Relaxed structures: SnSi5C6

A uniaxial stress strained SnSi5C6 along [0001]. Positive strain is tensile. Indices refer to the conventional cell of the ordered crystal (P3m1). The atoms and the rest of the lattice relaxed, so that the only stress is the imposed one.

SnSi5C6 (P3m1), -2% uniaxial strain along [0001], relaxed in PBE (VASP):
{"group": "P3m1", "cell": {"a": 3.184, "c": 15.361}, "sites": [["C", "1a", 0, 0, 0.4748], ["C", "1a", 0, 0, 0.7951], ["C", "1b", "1/3", "2/3", 0.2743], ["C", "1b", "1/3", "2/3", 0.9556], ["C", "1c", "2/3", "1/3", 0.117], ["C", "1c", "2/3", "1/3", 0.6347], ["Si", "1a", 0, 0, 0.6731], ["Si", "1b", "1/3", "2/3", 0.1553], ["Si", "1b", "1/3", "2/3", 0.8337], ["Si", "1c", "2/3", "1/3", 0.5123], ["Si", "1c", "2/3", "1/3", 0.9947], ["Sn", "1a", 0, 0, 0.3331]]}

SnSi5C6 (P3m1), -1% uniaxial strain along [0001], relaxed in PBE (VASP):
{"group": "P3m1", "cell": {"a": 3.181, "c": 15.518}, "sites": [["C", "1a", 0, 0, 0.4747], ["C", "1a", 0, 0, 0.7949], ["C", "1b", "1/3", "2/3", 0.274], ["C", "1b", "1/3", "2/3", 0.9554], ["C", "1c", "2/3", "1/3", 0.1167], ["C", "1c", "2/3", "1/3", 0.6345], ["Si", "1a", 0, 0, 0.6734], ["Si", "1b", "1/3", "2/3", 0.1555], ["Si", "1b", "1/3", "2/3", 0.834], ["Si", "1c", "2/3", "1/3", 0.5125], ["Si", "1c", "2/3", "1/3", 0.9949], ["Sn", "1a", 0, 0, 0.3333]]}

SnSi5C6 (P3m1), +1% uniaxial strain along [0001], relaxed in PBE (VASP):
{"group": "P3m1", "cell": {"a": 3.174, "c": 15.832}, "sites": [["C", "1a", 0, 0, 0.4746], ["C", "1a", 0, 0, 0.7946], ["C", "1b", "1/3", "2/3", 0.2733], ["C", "1b", "1/3", "2/3", 0.955], ["C", "1c", "2/3", "1/3", 0.1162], ["C", "1c", "2/3", "1/3", 0.6343], ["Si", "1a", 0, 0, 0.6739], ["Si", "1b", "1/3", "2/3", 0.1558], ["Si", "1b", "1/3", "2/3", 0.8344], ["Si", "1c", "2/3", "1/3", 0.513], ["Si", "1c", "2/3", "1/3", 0.9952], ["Sn", "1a", 0, 0, 0.3335]]}

SnSi5C6 (P3m1), +2% uniaxial strain along [0001], relaxed in PBE (VASP):
{"group": "P3m1", "cell": {"a": 3.171, "c": 15.988}, "sites": [["C", "1a", 0, 0, 0.4747], ["C", "1a", 0, 0, 0.7945], ["C", "1b", "1/3", "2/3", 0.2729], ["C", "1b", "1/3", "2/3", 0.9549], ["C", "1c", "2/3", "1/3", 0.116], ["C", "1c", "2/3", "1/3", 0.6342], ["Si", "1a", 0, 0, 0.6742], ["Si", "1b", "1/3", "2/3", 0.1558], ["Si", "1b", "1/3", "2/3", 0.8346], ["Si", "1c", "2/3", "1/3", 0.5132], ["Si", "1c", "2/3", "1/3", 0.9952], ["Sn", "1a", 0, 0, 0.3335]]}

SnSi5C6 (P3m1), +2% uniaxial strain along [0001], other dimensions held, relaxed in PBE (VASP):
{"group": "P3m1", "cell": {"a": 3.177, "c": 15.988}, "sites": [["C", "1a", 0, 0, 0.4747], ["C", "1a", 0, 0, 0.7945], ["C", "1b", "1/3", "2/3", 0.273], ["C", "1b", "1/3", "2/3", 0.9549], ["C", "1c", "2/3", "1/3", 0.1161], ["C", "1c", "2/3", "1/3", 0.6342], ["Si", "1a", 0, 0, 0.6741], ["Si", "1b", "1/3", "2/3", 0.1558], ["Si", "1b", "1/3", "2/3", 0.8345], ["Si", "1c", "2/3", "1/3", 0.5132], ["Si", "1c", "2/3", "1/3", 0.9952], ["Sn", "1a", 0, 0, 0.3334]]}
